Relaxed structures: VB2

In VB2, one B atom in 16 was replaced by N, Al or Ga. All runs used one cell of 24 atoms, in which the atoms and the lattice relaxed.

VB2 (P6/mmm), relaxed in N12 (VASP):
{"group": "P6/mmm", "cell": {"a": 2.98, "c": 3.01}, "sites": [["B", "2d", "1/3", "2/3", 0.5], ["V", "1a", 0, 0, 0]]}

N substituting for B in VB2 (P6/mmm), 1 in 16, relaxed in r2SCAN (our DFT code):
{"group": "P-6m2", "cell": {"a": 5.925, "c": 6.17}, "sites": [["B", "1b", 0, 0, 0.5], ["B", "1e", "2/3", "1/3", 0], ["B", "1f", "2/3", "1/3", 0.5], ["B", "3j", 0.1594, 0.3189, 0], ["B", "3j", 0.5003, 0.0007, 0], ["B", "3k", 0.0033, 0.5017, 0.5], ["B", "3k", 0.1665, 0.333, 0.5], ["N", "1a", 0, 0, 0], ["V", "2h", "1/3", "2/3", 0.2452], ["V", "6n", 0.3513, 0.1757, 0.261]]}

N substituting for B in VB2 (P6/mmm), 1 in 16, relaxed in PBEsol (our DFT code):
{"group": "P-6m2", "cell": {"a": 5.915, "c": 6.106}, "sites": [["B", "1b", 0, 0, 0.5], ["B", "1e", "2/3", "1/3", 0], ["B", "1f", "2/3", "1/3", 0.5], ["B", "3j", 0.1591, 0.3183, 0], ["B", "3j", 0.5003, 0.0006, 0], ["B", "3k", 0.0029, 0.5014, 0.5], ["B", "3k", 0.1666, 0.3332, 0.5], ["N", "1a", 0, 0, 0], ["V", "2h", "1/3", "2/3", 0.2458], ["V", "6n", 0.3484, 0.1742, 0.2598]]}

N substituting for B in VB2 (P6/mmm), 1 in 16, relaxed in N12 (VASP):
{"group": "P-6m2", "cell": {"a": 5.908, "c": 6.131}, "sites": [["B", "1b", 0, 0, 0.5], ["B", "1e", "2/3", "1/3", 0], ["B", "1f", "2/3", "1/3", 0.5], ["B", "3j", 0.1596, 0.3193, 0], ["B", "3j", 0.5005, 0.0011, 0], ["B", "3k", 0.0015, 0.5007, 0.5], ["B", "3k", 0.1669, 0.3337, 0.5], ["N", "1a", 0, 0, 0], ["V", "2h", "1/3", "2/3", 0.2476], ["V", "6n", 0.3428, 0.1714, 0.2569]]}

N substituting for B in VB2 (P6/mmm), 1 in 16, relaxed in HSE06 (our DFT code):
{"group": "P-6m2", "cell": {"a": 5.905, "c": 6.096}, "sites": [["B", "1b", 0, 0, 0.5], ["B", "1e", "2/3", "1/3", 0], ["B", "1f", "2/3", "1/3", 0.5], ["B", "3j", 0.159, 0.318, 0], ["B", "3j", 0.5001, 0.0003, 0], ["B", "3k", 0.0031, 0.5015, 0.5], ["B", "3k", 0.1664, 0.3328, 0.5], ["N", "1a", 0, 0, 0], ["V", "2h", "1/3", "2/3", 0.2468], ["V", "6n", 0.3527, 0.1764, 0.26]]}

Al substituting for B in VB2 (P6/mmm), 1 in 16, relaxed in r2SCAN (our DFT code):
{"group": "P-6m2", "cell": {"a": 6.111, "c": 6.077}, "sites": [["Al", "1a", 0, 0, 0], ["B", "1b", 0, 0, 0.5], ["B", "1e", "2/3", "1/3", 0], ["B", "1f", "2/3", "1/3", 0.5], ["B", "3j", 0.183, 0.3659, 0], ["B", "3j", 0.5014, 0.0029, 0], ["B", "3k", 0.002, 0.501, 0.5], ["B", "3k", 0.166, 0.3319, 0.5], ["V", "2h", "1/3", "2/3", 0.2559], ["V", "6n", 0.3492, 0.1746, 0.2582]]}

Al substituting for B in VB2 (P6/mmm), 1 in 16, relaxed in PBEsol (our DFT code):
{"group": "P-6m2", "cell": {"a": 6.101, "c": 6.025}, "sites": [["Al", "1a", 0, 0, 0], ["B", "1b", 0, 0, 0.5], ["B", "1e", "2/3", "1/3", 0], ["B", "1f", "2/3", "1/3", 0.5], ["B", "3j", 0.183, 0.366, 0], ["B", "3j", 0.5017, 0.0033, 0], ["B", "3k", 0.0017, 0.5009, 0.5], ["B", "3k", 0.166, 0.332, 0.5], ["V", "2h", "1/3", "2/3", 0.2565], ["V", "6n", 0.35, 0.175, 0.2583]]}

Al substituting for B in VB2 (P6/mmm), 1 in 16, relaxed in N12 (VASP):
{"group": "P-6m2", "cell": {"a": 6.095, "c": 6.07}, "sites": [["Al", "1a", 0, 0, 0], ["B", "1b", 0, 0, 0.5], ["B", "1e", "2/3", "1/3", 0], ["B", "1f", "2/3", "1/3", 0.5], ["B", "3j", 0.1822, 0.3644, 0], ["B", "3j", 0.5017, 0.0035, 0], ["B", "3k", 0.0013, 0.5007, 0.5], ["B", "3k", 0.1662, 0.3324, 0.5], ["V", "2h", "1/3", "2/3", 0.2548], ["V", "6n", 0.3476, 0.1738, 0.2571]]}

Al substituting for B in VB2 (P6/mmm), 1 in 16, relaxed in HSE06 (our DFT code):
{"group": "P-6m2", "cell": {"a": 6.091, "c": 6.008}, "sites": [["Al", "1a", 0, 0, 0], ["B", "1b", 0, 0, 0.5], ["B", "1e", "2/3", "1/3", 0], ["B", "1f", "2/3", "1/3", 0.5], ["B", "3j", 0.1827, 0.3654, 0], ["B", "3j", 0.5016, 0.0032, 0], ["B", "3k", 0.0022, 0.5011, 0.5], ["B", "3k", 0.1659, 0.3318, 0.5], ["V", "2h", "1/3", "2/3", 0.2539], ["V", "6n", 0.3487, 0.1743, 0.257]]}

Ga substituting for B in VB2 (P6/mmm), 1 in 16, relaxed in r2SCAN (our DFT code):
{"group": "P-6m2", "cell": {"a": 6.103, "c": 6.105}, "sites": [["B", "1b", 0, 0, 0.5], ["B", "1e", "2/3", "1/3", 0], ["B", "1f", "2/3", "1/3", 0.5], ["B", "3j", 0.1825, 0.365, 0], ["B", "3j", 0.5014, 0.0027, 0], ["B", "3k", 0.0016, 0.5008, 0.5], ["B", "3k", 0.1658, 0.3315, 0.5], ["Ga", "1a", 0, 0, 0], ["V", "2h", "1/3", "2/3", 0.2557], ["V", "6n", 0.3527, 0.1764, 0.2601]]}

Ga substituting for B in VB2 (P6/mmm), 1 in 16, relaxed in PBEsol (our DFT code):
{"group": "P-6m2", "cell": {"a": 6.093, "c": 6.048}, "sites": [["B", "1b", 0, 0, 0.5], ["B", "1e", "2/3", "1/3", 0], ["B", "1f", "2/3", "1/3", 0.5], ["B", "3j", 0.1825, 0.365, 0], ["B", "3j", 0.5016, 0.0032, 0], ["B", "3k", 0.0014, 0.5007, 0.5], ["B", "3k", 0.1658, 0.3317, 0.5], ["Ga", "1a", 0, 0, 0], ["V", "2h", "1/3", "2/3", 0.2559], ["V", "6n", 0.3526, 0.1763, 0.2597]]}

Ga substituting for B in VB2 (P6/mmm), 1 in 16, relaxed in N12 (VASP):
{"group": "P-6m2", "cell": {"a": 6.09, "c": 6.087}, "sites": [["B", "1b", 0, 0, 0.5], ["B", "1e", "2/3", "1/3", 0], ["B", "1f", "2/3", "1/3", 0.5], ["B", "3j", 0.1828, 0.3655, 0], ["B", "3j", 0.5018, 0.0036, 0], ["B", "3k", 0.0007, 0.5004, 0.5], ["B", "3k", 0.1661, 0.3321, 0.5], ["Ga", "1a", 0, 0, 0], ["V", "2h", "1/3", "2/3", 0.255], ["V", "6n", 0.349, 0.1745, 0.258]]}

Ga substituting for B in VB2 (P6/mmm), 1 in 16, relaxed in HSE06 (our DFT code):
{"group": "P-6m2", "cell": {"a": 6.085, "c": 6.038}, "sites": [["B", "1b", 0, 0, 0.5], ["B", "1e", "2/3", "1/3", 0], ["B", "1f", "2/3", "1/3", 0.5], ["B", "3j", 0.1828, 0.3656, 0], ["B", "3j", 0.5016, 0.0033, 0], ["B", "3k", 0.0015, 0.5008, 0.5], ["B", "3k", 0.1657, 0.3313, 0.5], ["Ga", "1a", 0, 0, 0], ["V", "2h", "1/3", "2/3", 0.2544], ["V", "6n", 0.3536, 0.1768, 0.2592]]}
